Relaxed structures: AuCd

The crystal structure of AuCd was changed from Pmma to P-6m2 or P2/m. The composition was held, and the atoms and the lattice relaxed within each structure's symmetry.

AuCd (P-6m2), relaxed in PBEsol (VASP):
{"group": "P-6m2", "cell": {"a": 3.036, "c": 4.59}, "sites": [["Au", "1d", "1/3", "2/3", 0.5], ["Cd", "1a", 0, 0, 0]]}
